Computed properties of Na2MgSi2O6 (R-3)

Na2MgSi2O6 was derived from Li2MgSi2O6 (R-3; itself made from Na2MgC2O6 by substitution) by replacing Li by Na.

Method
We optimised the atoms and lattice with plane-wave PBE in Quantum ESPRESSO, keeping the symmetry. We then ran the hybrid HSE06@PBE (GPAW) on the result. For comparison we relaxed it with the machine-learned potential MACE-MPA-0.

Computing times, on virtual CPUs of a shared server
Method | k-points | One run
PBE (Quantum ESPRESSO) | 7×7×7 | 2.1 min on 4 CPUs
HSE06@PBE (GPAW) | 4×4×4 | not given
MACE-MPA-0 | n/a | under 1 s on 1 CPU
One run is the wall time to compute the 11-atom cell from scratch, at fixed geometry with those k-points, plus any analysis of its bands, orbitals and charges, which differs between methods.

Structure
The crystal is trigonal (R-3). Its primitive cell in JSON:
{"lattice_angstrom": [[5.3131, 0.0, 0.0], [-2.6566, -4.6013, 0.0], [0.0, 3.0675, -5.5818]], "species": ["Na", "Na", "O", "O", "O", "O", "O", "O", "Mg", "Si", "Si"], "fractional": [[0.1859, 0.3718, 0.5577], [0.8141, 0.6282, 0.4423], [0.7271, 0.8627, 0.224], [0.3613, 0.0884, 0.224], [0.1356, 0.4969, 0.224], [0.2729, 0.1373, 0.776], [0.8644, 0.5031, 0.776], [0.6387, 0.9116, 0.776], [0.0, 0.0, 0.0], [0.5985, 0.197, 0.7954], [0.4015, 0.803, 0.2046]]}

Properties
Property | Method and value
Band gap (eV) | PBE gives 3.19, HSE06@PBE gives 4.92
Formation energy (eV/atom) | PBE gives −2.314, MACE-MPA-0 gives −2.460
Volume per atom (Å³) | PBE gives 12.41, MACE-MPA-0 gives 12.45
Bulk modulus (GPa) | MACE-MPA-0 gives 56
Harmonic-mean electron mass (m_e) | PBE gives 0.434

In PBE the gap is indirect; the valence edge is mainly O p.

Stability
At 0 K, MACE-MPA-0 finds no imaginary vibration in a supercell of 44 atoms.